Relaxed structures: Au3Cu

In Au3Cu, one Au atom in 24 was replaced by Co, As or Bi. All runs used one cell of 32 atoms, in which the atoms and the lattice relaxed.

Co substituting for Au in Au3Cu (Pm-3m), 1 in 24, spin-polarized, relaxed in r2SCAN (our DFT code):
{"group": "P4/mmm", "cell": {"a": 8.057, "c": 7.882}, "sites": [["Au", "1b", 0, 0, 0.5], ["Au", "1c", 0.5, 0.5, 0], ["Au", "1d", 0.5, 0.5, 0.5], ["Au", "2e", 0, 0.5, 0.5], ["Au", "2f", 0, 0.5, 0], ["Au", "8s", 0, 0.2459, 0.2418], ["Au", "8t", 0.249, 0.5, 0.2513], ["Co", "1a", 0, 0, 0], ["Cu", "4j", 0.2489, 0.2489, 0], ["Cu", "4k", 0.2479, 0.2479, 0.5]]}

Co substituting for Au in Au3Cu (Pm-3m), 1 in 24, spin-polarized, relaxed in PBEsol (our DFT code):
{"group": "P4/mmm", "cell": {"a": 7.962, "c": 7.829}, "sites": [["Au", "1b", 0, 0, 0.5], ["Au", "1c", 0.5, 0.5, 0], ["Au", "1d", 0.5, 0.5, 0.5], ["Au", "2e", 0, 0.5, 0.5], ["Au", "2f", 0, 0.5, 0], ["Au", "8s", 0, 0.2456, 0.2418], ["Au", "8t", 0.249, 0.5, 0.2509], ["Co", "1a", 0, 0, 0], ["Cu", "4j", 0.2465, 0.2465, 0], ["Cu", "4k", 0.2475, 0.2475, 0.5]]}

Co substituting for Au in Au3Cu (Pm-3m), 1 in 24, spin-polarized, relaxed in HSE06 (our DFT code):
{"group": "P4/mmm", "cell": {"a": 8.056, "c": 7.97}, "sites": [["Au", "1b", 0, 0, 0.5], ["Au", "1c", 0.5, 0.5, 0], ["Au", "1d", 0.5, 0.5, 0.5], ["Au", "2e", 0, 0.5, 0.5], ["Au", "2f", 0, 0.5, 0], ["Au", "8s", 0, 0.2466, 0.2435], ["Au", "8t", 0.2491, 0.5, 0.251], ["Co", "1a", 0, 0, 0], ["Cu", "4j", 0.2496, 0.2496, 0], ["Cu", "4k", 0.2485, 0.2485, 0.5]]}

Co substituting for Au in Au3Cu (Pm-3m), 1 in 24, spin-polarized, relaxed in HSEsol (our DFT code):
{"group": "P4/mmm", "cell": {"a": 7.963, "c": 7.867}, "sites": [["Au", "1b", 0, 0, 0.5], ["Au", "1c", 0.5, 0.5, 0], ["Au", "1d", 0.5, 0.5, 0.5], ["Au", "2e", 0, 0.5, 0.5], ["Au", "2f", 0, 0.5, 0], ["Au", "8s", 0, 0.2466, 0.2435], ["Au", "8t", 0.2491, 0.5, 0.251], ["Co", "1a", 0, 0, 0], ["Cu", "4j", 0.2494, 0.2494, 0], ["Cu", "4k", 0.2483, 0.2483, 0.5]]}

As substituting for Au in Au3Cu (Pm-3m), 1 in 24, relaxed in r2SCAN (our DFT code):
{"group": "P4/mmm", "cell": {"a": 8.002, "c": 8.078}, "sites": [["As", "1a", 0, 0, 0], ["Au", "1b", 0, 0, 0.5], ["Au", "1c", 0.5, 0.5, 0], ["Au", "1d", 0.5, 0.5, 0.5], ["Au", "2e", 0, 0.5, 0.5], ["Au", "2f", 0, 0.5, 0], ["Au", "8s", 0, 0.2501, 0.2502], ["Au", "8t", 0.2501, 0.5, 0.25], ["Cu", "4j", 0.2515, 0.2515, 0], ["Cu", "4k", 0.2515, 0.2515, 0.5]]}

As substituting for Au in Au3Cu (Pm-3m), 1 in 24, relaxed in PBEsol (our DFT code):
{"group": "P4/mmm", "cell": {"a": 7.941, "c": 7.987}, "sites": [["As", "1a", 0, 0, 0], ["Au", "1b", 0, 0, 0.5], ["Au", "1c", 0.5, 0.5, 0], ["Au", "1d", 0.5, 0.5, 0.5], ["Au", "2e", 0, 0.5, 0.5], ["Au", "2f", 0, 0.5, 0], ["Au", "8s", 0, 0.2499, 0.2495], ["Au", "8t", 0.25, 0.5, 0.2504], ["Cu", "4j", 0.2515, 0.2515, 0], ["Cu", "4k", 0.251, 0.251, 0.5]]}

As substituting for Au in Au3Cu (Pm-3m), 1 in 24, relaxed in HSE06 (our DFT code):
{"group": "P4/mmm", "cell": {"a": 8.02, "c": 8.112}, "sites": [["As", "1a", 0, 0, 0], ["Au", "1b", 0, 0, 0.5], ["Au", "1c", 0.5, 0.5, 0], ["Au", "1d", 0.5, 0.5, 0.5], ["Au", "2e", 0, 0.5, 0.5], ["Au", "2f", 0, 0.5, 0], ["Au", "8s", 0, 0.2501, 0.25], ["Au", "8t", 0.2501, 0.5, 0.2498], ["Cu", "4j", 0.251, 0.251, 0], ["Cu", "4k", 0.2516, 0.2516, 0.5]]}

As substituting for Au in Au3Cu (Pm-3m), 1 in 24, relaxed in HSEsol (our DFT code):
{"group": "P4/mmm", "cell": {"a": 7.934, "c": 7.998}, "sites": [["As", "1a", 0, 0, 0], ["Au", "1b", 0, 0, 0.5], ["Au", "1c", 0.5, 0.5, 0], ["Au", "1d", 0.5, 0.5, 0.5], ["Au", "2e", 0, 0.5, 0.5], ["Au", "2f", 0, 0.5, 0], ["Au", "8s", 0, 0.2499, 0.2497], ["Au", "8t", 0.25, 0.5, 0.25], ["Cu", "4j", 0.2513, 0.2513, 0], ["Cu", "4k", 0.2513, 0.2513, 0.5]]}

Bi substituting for Au in Au3Cu (Pm-3m), 1 in 24, relaxed in r2SCAN (our DFT code):
{"group": "P4/mmm", "cell": {"a": 8.026, "c": 8.192}, "sites": [["Au", "1b", 0, 0, 0.5], ["Au", "1c", 0.5, 0.5, 0], ["Au", "1d", 0.5, 0.5, 0.5], ["Au", "2e", 0, 0.5, 0.5], ["Au", "2f", 0, 0.5, 0], ["Au", "8s", 0, 0.2542, 0.2582], ["Au", "8t", 0.2508, 0.5, 0.2503], ["Bi", "1a", 0, 0, 0], ["Cu", "4j", 0.2609, 0.2609, 0], ["Cu", "4k", 0.2537, 0.2537, 0.5]]}

Bi substituting for Au in Au3Cu (Pm-3m), 1 in 24, relaxed in PBEsol (our DFT code):
{"group": "P4/mmm", "cell": {"a": 7.953, "c": 8.116}, "sites": [["Au", "1b", 0, 0, 0.5], ["Au", "1c", 0.5, 0.5, 0], ["Au", "1d", 0.5, 0.5, 0.5], ["Au", "2e", 0, 0.5, 0.5], ["Au", "2f", 0, 0.5, 0], ["Au", "8s", 0, 0.2541, 0.2577], ["Au", "8t", 0.2508, 0.5, 0.2504], ["Bi", "1a", 0, 0, 0], ["Cu", "4j", 0.2596, 0.2596, 0], ["Cu", "4k", 0.2532, 0.2532, 0.5]]}

Bi substituting for Au in Au3Cu (Pm-3m), 1 in 24, relaxed in SG4 (VASP):
{"group": "P4/mmm", "cell": {"a": 7.944, "c": 8.099}, "sites": [["Au", "1b", 0, 0, 0.5], ["Au", "1c", 0.5, 0.5, 0], ["Au", "1d", 0.5, 0.5, 0.5], ["Au", "2e", 0, 0.5, 0.5], ["Au", "2f", 0, 0.5, 0], ["Au", "8s", 0, 0.2541, 0.2574], ["Au", "8t", 0.2509, 0.5, 0.2505], ["Bi", "1a", 0, 0, 0], ["Cu", "4j", 0.2591, 0.2591, 0], ["Cu", "4k", 0.2529, 0.2529, 0.5]]}

Bi substituting for Au in Au3Cu (Pm-3m), 1 in 24, relaxed in HSE06 (our DFT code):
{"group": "P4/mmm", "cell": {"a": 8.043, "c": 8.224}, "sites": [["Au", "1b", 0, 0, 0.5], ["Au", "1c", 0.5, 0.5, 0], ["Au", "1d", 0.5, 0.5, 0.5], ["Au", "2e", 0, 0.5, 0.5], ["Au", "2f", 0, 0.5, 0], ["Au", "8s", 0, 0.2542, 0.2575], ["Au", "8t", 0.2509, 0.5, 0.2501], ["Bi", "1a", 0, 0, 0], ["Cu", "4j", 0.2595, 0.2595, 0], ["Cu", "4k", 0.2534, 0.2534, 0.5]]}

Bi substituting for Au in Au3Cu (Pm-3m), 1 in 24, relaxed in HSEsol (our DFT code):
{"group": "P4/mmm", "cell": {"a": 7.956, "c": 8.103}, "sites": [["Au", "1b", 0, 0, 0.5], ["Au", "1c", 0.5, 0.5, 0], ["Au", "1d", 0.5, 0.5, 0.5], ["Au", "2e", 0, 0.5, 0.5], ["Au", "2f", 0, 0.5, 0], ["Au", "8s", 0, 0.2541, 0.2571], ["Au", "8t", 0.2509, 0.5, 0.2503], ["Bi", "1a", 0, 0, 0], ["Cu", "4j", 0.2591, 0.2591, 0], ["Cu", "4k", 0.2531, 0.2531, 0.5]]}
